Relaxed structures: MoTe2

One point defect at a time was put into MoTe2: Mo vacancy; Te vacancy; H interstitial. The perfect cell has 24 atoms. Its lattice was held, and the atoms relaxed.

A neutral Mo vacancy in MoTe2 (P63/mmc), 24-atom cell, relaxed in rev-vdW-DF2 (VASP):
{"group": "P-6m2", "cell": {"a": 7.07, "c": 14.072}, "sites": [["Mo", "1f", "2/3", "1/3", 0.5], ["Mo", "3j", 0.5069, 0.0139, 0], ["Mo", "3k", 0.1666, 0.3332, 0.5], ["Te", "2g", 0, 0, 0.3709], ["Te", "2i", "2/3", "1/3", 0.1337], ["Te", "6n", 0.0003, 0.5001, 0.3709], ["Te", "6n", 0.163, 0.326, 0.1252]]}

A neutral Te vacancy in MoTe2 (P63/mmc), 24-atom cell, relaxed in rev-vdW-DF2 (VASP):
{"group": "P3m1", "cell": {"a": 7.07, "c": 14.072}, "sites": [["Mo", "1a", 0, 0, 0.2503], ["Mo", "1c", "2/3", "1/3", 0.7489], ["Mo", "3d", 0.0001, 0.5, 0.2511], ["Mo", "3d", 0.1586, 0.3172, 0.7493], ["Te", "1a", 0, 0, 0.8823], ["Te", "1c", "2/3", "1/3", 0.122], ["Te", "1c", "2/3", "1/3", 0.3801], ["Te", "3d", 0.0064, 0.5032, 0.8754], ["Te", "3d", 0.1661, 0.3322, 0.3799], ["Te", "3d", 0.167, 0.334, 0.1218], ["Te", "3d", 0.5002, 0.0004, 0.6209]]}

A neutral H interstitial in MoTe2 (P63/mmc), 24-atom cell, relaxed in rev-vdW-DF2 (VASP):
{"group": "P-6m2", "cell": {"a": 7.07, "c": 14.072}, "sites": [["H", "1d", "1/3", "2/3", 0.5], ["Mo", "1a", 0, 0, 0], ["Mo", "1f", "2/3", "1/3", 0.5], ["Mo", "3j", 0.0006, 0.5003, 0], ["Mo", "3k", 0.1735, 0.3469, 0.5], ["Te", "2g", 0, 0, 0.3744], ["Te", "2i", "2/3", "1/3", 0.1287], ["Te", "6n", 0.1666, 0.3333, 0.1293], ["Te", "6n", 0.5028, 0.0055, 0.3669]]}
